Relaxed structures: Co3PtSi4

In Co3PtSi4, one Co atom in 12 was replaced by Zn or Ga. All runs used one cell of 32 atoms, in which the atoms and the lattice relaxed.

Zn substituting for Co in Co3PtSi4 (R3), 1 in 12, relaxed in PBEsol:
32
Lattice="-0.0286 7.353 2.6444 6.4263 -3.7032 2.6498 6.3897 3.6491 -2.6369" pbc="T T T"
Co 7.405 1.3 -0.894
Co 3.809 3.988 -0.834
Co 8.018 5.722 -0.848
Si 3.103 1.78 -0.04
Si 9.61 1.8 0.013
Si 6.385 7.355 0.031
Pt 6.33 3.656 0.239
Si 5.836 1.315 0.79
Si 12.096 1.337 0.82
Si 2.2 4.24 0.83
Si 8.666 4.206 0.815
Si 4.79 5.458 0.761
Si 8.015 -0.179 0.858
Si 1.6 -0.141 0.883
Si 8.814 6.991 0.941
Si 5.427 9.708 0.88
Si 11.265 5.216 0.988
Co 3.871 0.461 1.701
Co 8.003 2.012 1.734
Co 10.529 3.077 1.691
Co 4.765 7.546 1.723
Co 7.386 -2.442 1.784
Zn 4.183 3.052 1.794
Co 0.615 5.86 1.786
Co 6.981 5.857 1.76
Si 6.538 3.663 2.723
Pt 6.402 -0.09 2.789
Pt 3.21 5.503 2.767
Pt 9.581 5.49 2.787
Si 8.941 3.248 3.495
Si 5.454 5.991 3.467
Co 4.768 3.801 4.282

Ga substituting for Co in Co3PtSi4 (R3), 1 in 12, relaxed in PBEsol:
32
Lattice="-0.054 7.3779 2.6537 6.4383 -3.7281 2.6322 6.3987 3.6429 -2.6556" pbc="T T T"
Co 7.427 1.271 -0.906
Co 3.792 3.967 -0.767
Si 3.088 1.745 -0.085
Si 9.615 1.774 -0.002
Si 6.388 7.356 0.016
Pt 6.339 3.657 0.188
Si 5.868 1.282 0.768
Si 12.065 1.28 0.754
Si 8.676 4.209 0.792
Si 4.791 5.476 0.761
Si 8.034 -0.202 0.864
Si 1.587 -0.125 0.888
Si 2.166 4.289 0.853
Si 8.798 7.018 0.943
Si 5.42 9.719 0.872
Si 11.296 5.165 1.003
Co 3.881 0.494 1.697
Co 7.994 2.017 1.718
Co 10.531 3.045 1.664
Co 6.962 5.852 1.748
Co 4.741 7.573 1.708
Co 7.392 -2.473 1.759
Co 1.679 2.119 1.796
Ga 4.162 3.004 1.786
Co 0.591 5.881 1.792
Si 6.552 3.671 2.688
Pt 9.588 5.511 2.746
Pt 6.397 -0.141 2.774
Pt 3.182 5.566 2.795
Si 5.442 5.992 3.443
Si 8.939 3.256 3.478
Co 4.745 3.791 4.207
